Monoclinic TaNb7N12 from first principles

TaNb7N12 was derived from Ta2N3 (Pnma) by replacing 87.5% of the Ta by Nb in an ordered pattern.

The geometry is from r2SCAN (our DFT code, 500 eV cutoff) under symmetry constraints. Single-point runs followed with the hybrid HSE06 (our DFT code). Values from the machine-learned potential PET-OMAD-S follow a separate relaxation.

Computing times, on virtual CPUs of a shared AMD EPYC server
Method | k-points | One run
r2SCAN (our DFT code) | 4×12×4 | 4.4 min on 1 CPU
r2SCAN (VASP) | 4×12×4 | not given
r2SCAN+SOC (our DFT code) | 4×12×4 | 3.9 min on 4 CPUs
HSE06 (our DFT code) | 4×11×4 | 2.2 min on 8 CPUs
HISS (our DFT code) | 4×11×4 | 2.7 min on 8 CPUs
PET-OMAD-S | n/a | under 1 s on 1 CPU
One run is the wall time to compute the 20-atom cell from scratch, at fixed geometry with those k-points, plus any analysis of its bands, orbitals and charges, which differs between methods.

HSE06 tends to make a metal's bands too wide and its moments too large, so a GGA is often nearer to measurement. The density of states is a broadened average over interpolated bands, and can be 20% or more from the value at the Fermi level itself.

The crystal is monoclinic (Pm). Its primitive cell in POSCAR format:
TaNb7N12
1.0
8.219 0 0.0395
0 2.991 0
0.0391 0 8.1319
N Nb Ta
12 7 1
Direct
0.122 0.25 0.9531
0.8768 0.75 0.0486
0.381 0.75 0.4495
0.6185 0.25 0.5475
0.2793 0.25 0.2027
0.7219 0.75 0.7941
0.2215 0.75 0.698
0.7782 0.25 0.3041
0.4528 0.25 0.8742
0.5479 0.75 0.1288
0.0453 0.75 0.3737
0.9553 0.25 0.6267
0.0188 0.25 0.1871
0.98 0.75 0.8147
0.4766 0.75 0.6869
0.1935 0.25 0.5016
0.8069 0.75 0.5018
0.3052 0.75 0.0075
0.6959 0.25 0.9882
0.5225 0.25 0.3114

Property | Method and value
Formation energy (eV/atom) | r2SCAN gives −1.143, PET-OMAD-S gives −1.156
Volume per atom (Å³) | r2SCAN gives 10.00, PET-OMAD-S gives 9.82
Bulk modulus (GPa) | PET-OMAD-S gives 311
Density of states within 0.4 eV of E_F (states/eV per atom) | r2SCAN gives 0.27, HSE06 gives 0.20

It has no band gap in r2SCAN, and the states at the Fermi level are mainly Nb d and N p. It has none in HSE06 or HISS either.

At 0 K, PET-OMAD-S finds no imaginary vibration in a supercell of 80 atoms.